Relaxed structures: SnBi2S2Te2

In SnBi2S2Te2, every Bi atom was replaced by Sc, As or In. Each began in the structure of SnBi2S2Te2, and the atoms and the lattice relaxed within its symmetry.

SnIn2S2Te2 (I-4m2), held on the lattice of SnBi2S2Te2, relaxed in PBE (VASP):
{"group": "I-4m2", "cell": {"a": 6.146, "c": 11.326}, "sites": [["In", "2b", 0, 0, 0.5], ["In", "2d", 0, 0.5, 0.75], ["S", "4e", 0, 0, 0.2549], ["Sn", "2a", 0, 0, 0], ["Te", "4f", 0, 0.5, 0.0053]]}
